Relaxed structures: Sc2Si2O7

Hydrostatic pressure was applied to Sc2Si2O7. The atoms and the lattice relaxed at each pressure.

Sc2Si2O7 (C2/m), at 3 GPa, relaxed in r2SCAN (VASP):
{"group": "C2/m", "cell": {"a": 6.495, "b": 8.452, "c": 4.669, "beta": 102.55}, "sites": [["O", "2c", 0, 0, 0.5], ["O", "4i", 0.1057, 0.5, 0.2784], ["O", "8j", 0.2374, 0.1584, 0.2151], ["Sc", "4g", 0, 0.3086, 0], ["Si", "4i", 0.225, 0, 0.4095]]}

Sc2Si2O7 (C2/m), at 6 GPa, relaxed in r2SCAN (VASP):
{"group": "C2/m", "cell": {"a": 6.469, "b": 8.382, "c": 4.645, "beta": 102.35}, "sites": [["O", "2c", 0, 0, 0.5], ["O", "4i", 0.1052, 0.5, 0.2769], ["O", "8j", 0.2388, 0.1594, 0.2169], ["Sc", "4g", 0, 0.3075, 0], ["Si", "4i", 0.2262, 0, 0.4111]]}

Sc2Si2O7 (C2/m), at 6 GPa, relaxed in PBEsol (VASP):
{"group": "C2/m", "cell": {"a": 6.433, "b": 8.355, "c": 4.652, "beta": 102.2}, "sites": [["O", "2c", 0, 0, 0.5], ["O", "4i", 0.1016, 0.5, 0.2755], ["O", "8j", 0.2395, 0.1612, 0.216], ["Sc", "4g", 0, 0.307, 0], ["Si", "4i", 0.2288, 0, 0.4107]]}

Sc2Si2O7 (C2/m), at 12 GPa, relaxed in r2SCAN (VASP):
{"group": "C2/m", "cell": {"a": 6.428, "b": 8.235, "c": 4.604, "beta": 101.85}, "sites": [["O", "2c", 0, 0, 0.5], ["O", "4i", 0.1045, 0.5, 0.2734], ["O", "8j", 0.242, 0.1618, 0.2212], ["Sc", "4g", 0, 0.3048, 0], ["Si", "4i", 0.2288, 0, 0.4148]]}

Sc2Si2O7 (C2/m), at 12 GPa, relaxed in PBEsol (VASP):
{"group": "C2/m", "cell": {"a": 6.395, "b": 8.19, "c": 4.61, "beta": 101.61}, "sites": [["O", "2c", 0, 0, 0.5], ["O", "4i", 0.101, 0.5, 0.2716], ["O", "8j", 0.2431, 0.164, 0.2213], ["Sc", "4g", 0, 0.3038, 0], ["Si", "4i", 0.2316, 0, 0.4153]]}
